Computed properties of Ba4CaTa3O12 (Im-3m)

The starting structure is a calculated one from the Alexandria database (agm004704006).

Structure relaxed by r2SCAN in our DFT code. Relaxed separately: PBEsol (our DFT code), the machine-learned potential MACE-MPA-0 and the hybrid HSE06 (our DFT code).

Computing times, on virtual CPUs of a shared Intel Xeon server
Method | k-points | One run
r2SCAN (our DFT code) | 5×5×5 | 66 s on 1 CPU
r2SCAN (VASP) | 5×5×5 | not given
PBEsol (our DFT code) | 5×5×5 | 57 s on 1 CPU
r2SCAN+D3(BJ) (our DFT code) | 5×5×5 | 37 s on 1 CPU
TM (VASP) | 5×5×5 | not given
HSE06 (our DFT code) | 5×5×5 | 52 s on 8 CPUs
HSE12s (our DFT code) | 5×5×5 | 54 s on 8 CPUs
MACE-MPA-0 | n/a | under 1 s on 1 CPU
One run is the wall time to compute the 20-atom cell from scratch, at fixed geometry with those k-points, plus any analysis of its bands, orbitals and charges, which differs between methods.

HSE06 tends to make a metal's bands too wide and its moments too large, so a GGA is often nearer to measurement. The density of states is a broadened average over interpolated bands, and can be 20% or more from the value at the Fermi level itself.

The crystal is cubic (Im-3m). Its primitive cell in fractional coordinates:
a, b, c = 7.204, 7.204, 7.204 Å; α, β, γ = 109.47°, 109.47°, 109.47°
O 0.5 0.75 0.25
O 0.5 0.25 0.75
O 0.75 0.5 0.25
O 0.25 0.5 0.75
O 0.25 0.75 0.5
O 0.75 0.25 0.5
O 0 0.2684 0.2684
O 0 0.7316 0.7316
O 0.2684 0 0.2684
O 0.7316 0 0.7316
O 0.2684 0.2684 0
O 0.7316 0.7316 0
Ca 0 0 0
Ba 0.5 0.5 0.5
Ba 0.5 0 0
Ba 0 0 0.5
Ba 0 0.5 0
Ta 0 0.5 0.5
Ta 0.5 0 0.5
Ta 0.5 0.5 0

Method | Formation energy (eV/atom) | Bulk modulus (GPa) | Density of states within 0.4 eV of E_F (states/eV per atom) | Shear modulus (GPa)
r2SCAN | −3.254 | n/a | 0.25 | n/a
PBEsol | −3.067 | 155 | 0.23 | 85
MACE-MPA-0 | −3.120 | 130 | n/a | 76
HSE06 | −3.046 | 154 | 0.23 | 80

At 0 K, PBEsol finds no imaginary vibration at the zone centre, though MACE-MPA-0 finds it unstable, with imaginary vibration at the zone centre (down to 43i cm⁻¹).